Relaxed structures: AgCuGa2Se4

One point defect at a time was put into AgCuGa2Se4: Ga vacancy (site 2 of 2); Ag vacancy. The perfect cell has 32 atoms. Its lattice was held, and the atoms relaxed.

AgCuGa2Se4 (I-4), relaxed in PBEsol (GPAW):
{"group": "I-4", "cell": {"a": 5.738, "c": 11.205}, "sites": [["Ag", "2c", 0, 0.5, 0.25], ["Cu", "2a", 0, 0, 0], ["Ga", "2b", 0, 0, 0.5], ["Ga", "2d", 0, 0.5, 0.75], ["Se", "8g", 0.2359, 0.7427, 0.8814]]}

A neutral Ga vacancy (site 2 of 2) in AgCuGa2Se4 (I-4), 32-atom cell, relaxed in PBEsol (GPAW):
{"group": "I-4", "cell": {"a": 8.115, "c": 22.411}, "sites": [["Ag", "8g", 0.2402, 0.2488, 0.8732], ["Cu", "4e", 0, 0, 0.243], ["Cu", "4f", 0, 0.5, 0.501], ["Ga", "2a", 0, 0, 0], ["Ga", "2b", 0, 0, 0.5], ["Ga", "2c", 0, 0.5, 0.25], ["Ga", "8g", 0.238, 0.7544, 0.871], ["Se", "8g", 0.0083, 0.7405, 0.8044], ["Se", "8g", 0.0092, 0.255, 0.0597], ["Se", "8g", 0.0095, 0.7556, 0.3092], ["Se", "8g", 0.0128, 0.2535, 0.5609]]}

A neutral Ag vacancy in AgCuGa2Se4 (I-4), 32-atom cell, relaxed in PBEsol (GPAW):
{"group": "I-4", "cell": {"a": 8.115, "c": 22.411}, "sites": [["Ag", "2a", 0, 0, 0], ["Ag", "2c", 0, 0.5, 0.25], ["Ag", "2d", 0, 0.5, 0.75], ["Cu", "8g", 0.2382, 0.7513, 0.6214], ["Ga", "4e", 0, 0, 0.2485], ["Ga", "4f", 0, 0.5, 0.5034], ["Ga", "8g", 0.2436, 0.2498, 0.6223], ["Se", "8g", 0.0009, 0.2416, 0.5583], ["Se", "8g", 0.0038, 0.2385, 0.3158], ["Se", "8g", 0.0051, 0.7373, 0.0658], ["Se", "8g", 0.0051, 0.2419, 0.8177]]}
